Tetragonal PbSn2Be2Te5 from first principles

This crystal was built from PbSn2Zn2Te5 (I4mm; itself made from PbSn4Te5 by substitution) by replacing Zn by Be.

VASP relaxed the cell in r2SCAN, with PBE PAW potentials (Be, Sn_d, Te, Pb_d), a 450 eV cutoff, Gaussian smearing of 0.1 eV. That geometry also served for the hybrid HSE06 (VASP). A copy was also relaxed with PBEsol (VASP) and the machine-learned potential PET-OMat-S.

Computing times, on virtual CPUs of a shared AMD EPYC server
Method | k-points | One run
r2SCAN (VASP) | 7×7×7 | 4.8 min on 8 CPUs
PBEsol (VASP) | 7×7×7 | 3.5 min on 2 CPUs
HSE06 (VASP) | 4×4×4 | 22 min on 16 CPUs
G0W0@HSE06 (VASP) | 3×3×3 | 67 min on 16 CPUs
evGW0@r2SCAN (VASP) | 3×3×3 | 17 min on 16 CPUs
PET-OMat-S | n/a | under 1 s on 1 CPU
One run is the wall time to compute the 10-atom cell from scratch, at fixed geometry with those k-points, plus any analysis of its bands, orbitals and charges, which differs between methods.

A machine-learned potential finds that this structure, once disturbed, distorts and gains at least 208 meV per atom. Spin-orbit coupling is left out of the properties listed below, though the crystal holds Pb and Te.

data_PbSn2Be2Te5
_symmetry_space_group_name_H-M 'I4mm'
_symmetry_Int_Tables_number 107
_cell_length_a 4.436
_cell_length_b 4.436
_cell_length_c 29.22
_cell_angle_alpha 90
_cell_angle_beta 90
_cell_angle_gamma 90
loop_
_atom_site_label
_atom_site_fract_x
_atom_site_fract_y
_atom_site_fract_z
Be1 0 0 0.6056
Be2 0 0 0.1956
Sn1 0 0 0.7898
Sn2 0 0 0.3958
Te1 0 0 0.8973
Te2 0 0 0.5206
Te3 0 0 0.1132
Te4 0 0 0.6898
Te5 0 0 0.2843
Pb1 0 0 0.0081

Be has 6 Te at 2.41 to 3.14 Å; Sn has 6 Te at 2.92 to 3.65 Å.

Method | Band gap (eV) | Formation energy (eV/atom) | Volume per atom (Å³)
r2SCAN | 0.11 | −0.050 | 28.75
HSE06 | 0.30 | n/a | n/a
PBEsol | 0.00 | −0.028 | 27.44
PET-OMat-S | n/a | −0.038 | 28.99

At 0 K, PET-OMat-S finds it unstable, with imaginary vibration at the zone centre (down to 317i cm⁻¹).